Relaxed structures: IrIn3

Films of IrIn3 with (100) faces were cut to different thicknesses. Each has the bulk's composition, and bare surfaces. The in-plane lattice was held at the bulk's, and all atoms relaxed.

IrIn3 (Pnma), relaxed in r2SCAN:
{"group": "Pnma", "cell": {"a": 7.505, "b": 8.347, "c": 5.339}, "sites": [["In", "4c", 0.009, 0.75, 0.4181], ["In", "8d", 0.1685, 0.554, 0.8636], ["Ir", "4c", 0.1278, 0.25, 0.0619]]}

IrIn3 (Pnma), relaxed in r2SCAN+D3(BJ)-ATM:
{"group": "Pnma", "cell": {"a": 7.469, "b": 8.33, "c": 5.318}, "sites": [["In", "4c", 0.0085, 0.75, 0.4184], ["In", "8d", 0.169, 0.5536, 0.8639], ["Ir", "4c", 0.1277, 0.25, 0.0625]]}

The (100) surface of IrIn3 (Pnma), 3.7 Å film, relaxed in r2SCAN:
8
Lattice="8.3476 0 0 0 5.3392 0 0 0 15.5408" pbc="T T F"
In 0 2.67 6.126
In 4.174 2.67 6.126
In 2.087 0 7.77
In 6.261 0 7.77
Ir 2.087 2.67 7.77
Ir 6.261 2.67 7.77
In 0 2.67 9.414
In 4.174 2.67 9.414

The (100) surface of IrIn3 (Pnma), 3.7 Å film, relaxed in PBEsol:
8
Lattice="8.3078 0 0 0 5.304 0 0 0 15.5408" pbc="T T F"
In 0 2.652 6.133
In 4.154 2.652 6.133
In 2.077 0 7.77
In 6.231 0 7.771
Ir 2.077 2.652 7.77
Ir 6.231 2.652 7.771
In 0 2.652 9.408
In 4.154 2.652 9.408

The (100) surface of IrIn3 (Pnma), 7.5 Å film, relaxed in r2SCAN:
16
Lattice="8.3476 0 0 0 5.3392 0 0 0 19.267" pbc="T T F"
In 4.512 3.012 6.174
In 8.01 3.012 6.174
Ir 2.087 2.422 6.933
In 2.087 5.115 6.878
In 6.261 0.568 7.931
Ir 6.261 3.262 8.17
In 0.462 1.982 9.038
In 3.712 1.982 9.038
In 4.636 4.652 10.229
In 7.886 4.652 10.229
Ir 2.087 0.593 11.097
In 2.087 3.237 11.336
Ir 6.261 5.092 12.334
In 6.261 2.446 12.388
In 0.338 0.343 13.093
In 3.836 0.343 13.093

The (100) surface of IrIn3 (Pnma), 7.5 Å film, relaxed in PBEsol:
16
Lattice="8.3078 0 0 0 5.304 0 0 0 19.267" pbc="T T F"
In 4.489 3 6.206
In 7.973 3 6.206
Ir 2.077 2.406 6.972
In 2.077 5.074 6.994
In 6.231 0.565 7.921
Ir 6.231 3.241 8.211
In 0.449 1.965 9.06
In 3.705 1.965 9.06
In 4.603 4.617 10.207
In 7.859 4.617 10.207
Ir 2.077 0.589 11.056
In 2.077 3.217 11.346
In 6.231 2.422 12.273
Ir 6.231 5.058 12.295
In 0.335 0.348 13.061
In 3.819 0.348 13.061

The (100) surface of IrIn3 (Pnma), 11.2 Å film, relaxed in r2SCAN:
24
Lattice="8.3476 0 0 0 5.3392 0 0 0 22.9932" pbc="T T F"
In 4.697 2.622 6.162
In 7.824 2.622 6.162
Ir 2.087 2.286 6.776
In 2.087 4.952 6.757
In 6.261 0.28 7.78
Ir 6.261 3.05 8.739
In 0.523 1.934 8.937
In 3.651 1.934 8.937
In 4.487 4.615 10.168
In 8.034 4.615 10.168
Ir 2.087 0.508 10.724
In 6.261 2.155 11.34
In 2.087 3.184 11.653
Ir 6.261 4.831 12.27
In 0.313 0.724 12.826
In 3.861 0.724 12.826
In 4.697 3.405 14.056
In 7.824 3.405 14.056
Ir 2.087 2.29 14.254
In 2.087 5.059 15.214
In 6.261 0.388 16.236
Ir 6.261 3.053 16.217
In 0.524 2.717 16.832
In 3.65 2.717 16.832

The (100) surface of IrIn3 (Pnma), 11.2 Å film, relaxed in PBEsol:
24
Lattice="8.3078 0 0 0 5.304 0 0 0 22.9932" pbc="T T F"
In 4.661 2.735 6.245
In 7.8 2.735 6.245
Ir 2.077 2.336 6.84
In 2.077 4.983 6.882
In 6.231 0.324 7.814
Ir 6.231 3.045 8.736
In 0.519 1.931 8.984
In 3.635 1.931 8.984
In 4.458 4.587 10.165
In 8.004 4.587 10.165
Ir 2.077 0.51 10.747
In 6.231 2.128 11.322
In 2.077 3.176 11.672
Ir 6.231 4.794 12.246
In 0.304 0.717 12.828
In 3.85 0.717 12.828
In 4.673 3.373 14.009
In 7.789 3.373 14.009
Ir 2.077 2.259 14.257
In 2.077 4.98 15.179
In 6.231 0.321 16.111
Ir 6.231 2.968 16.153
In 0.507 2.569 16.748
In 3.647 2.569 16.748

The (100) surface of IrIn3 (Pnma), 11.2 Å film, relaxed in r2SCAN+D3(BJ)-ATM:
24
Lattice="8.3298 0 0 0 5.3186 0 0 0 22.9932" pbc="T T F"
In 4.687 2.639 6.184
In 7.808 2.639 6.184
Ir 2.082 2.293 6.796
In 2.082 4.947 6.788
In 6.247 0.293 7.806
Ir 6.247 3.041 8.741
In 0.522 1.93 8.952
In 3.642 1.93 8.952
In 4.474 4.596 10.171
In 8.021 4.596 10.171
Ir 2.082 0.505 10.729
In 6.247 2.146 11.34
In 2.082 3.173 11.653
Ir 6.247 4.813 12.264
In 0.309 0.723 12.822
In 3.856 0.723 12.822
In 4.687 3.389 14.041
In 7.807 3.389 14.041
Ir 2.082 2.278 14.252
In 2.082 5.025 15.187
In 6.247 0.371 16.205
Ir 6.247 3.026 16.198
In 0.522 2.68 16.809
In 3.643 2.68 16.809
